Computed properties of Mg2ZnV2O8 (C2/m)

Mg2ZnV2O8 was derived from Mg3V2O8 (R-3m) by replacing 33.3% of the Mg by Zn in an ordered pattern.

Method
We optimised the atoms and lattice with plane-wave HSE06 in our DFT code, keeping the symmetry. We then ran RPA@r2SCAN (VASP) on the result. For comparison we relaxed it with r2SCAN (our DFT code).

Computing times, on virtual CPUs of a shared AMD EPYC server
Method | k-points | One run
HSE06 (our DFT code) | 4×4×4 | 55 s on 2 CPUs
r2SCAN (our DFT code) | 6×6×6 | 63 s on 1 CPU
r2SCAN+D3(BJ)-ATM (our DFT code) | 6×6×6 | 38 s on 1 CPU
HISS (our DFT code) | 3×3×3 | 52 s on 1 CPU
RPA@r2SCAN (VASP) | n/a | not given
One run is the wall time to compute the 13-atom cell from scratch, at fixed geometry with those k-points, plus any analysis of its bands, orbitals and charges, which differs between methods. Semilocal runs correct the energies, forces and stresses of HSE06 (our DFT code) and HISS (our DFT code) for a coarse k-mesh, and a single run's time leaves them out. The RPA's time for a cell covers about twenty starts of its program, on the primitive cell and several k-meshes, which count as one run.

The RPA's numerical error is about 5 meV per atom in a crystal with a clear gap and 15 in one without, or at times three times that, so it doesn't resolve smaller differences.

Structure
data_Mg2ZnV2O8
_symmetry_space_group_name_H-M 'C2/m'
_symmetry_Int_Tables_number 12
_cell_length_a 9.788
_cell_length_b 6.05
_cell_length_c 5.749
_cell_angle_alpha 90
_cell_angle_beta 122.7
_cell_angle_gamma 90
loop_
_atom_site_label
_atom_site_fract_x
_atom_site_fract_y
_atom_site_fract_z
O1 0.2436 0 0.7552
O2 0.0071 0.2742 0.2631
O3 0.2638 0 0.2744
Zn1 0 0 0.5
Mg1 0.25 0.25 0
V1 0.3744 0 0.6221

Properties
Band gap (eV): HSE06 gives 4.86, r2SCAN gives 3.41
Formation energy (eV/atom): HSE06 gives −2.448, r2SCAN gives −2.591, RPA@r2SCAN gives −2.507
Volume per atom (Å³): HSE06 gives 11.02, r2SCAN gives 10.98
Bulk modulus (GPa): HSE06 gives 124, r2SCAN gives 128
Harmonic-mean hole mass (m_e): r2SCAN gives 1.60
Shear modulus (GPa): HSE06 gives 63, r2SCAN gives 64

In HSE06 the gap is nearly direct.

Stability
At 0 K, PBEsol in our DFT code finds no imaginary vibration at the zone centre. In RPA@r2SCAN (VASP), at the HSE06 geometry, this crystal's energy of mixing from Mg3V2O8 and Zn3V2O8 in the R-3m structure is −6.0 meV/atom.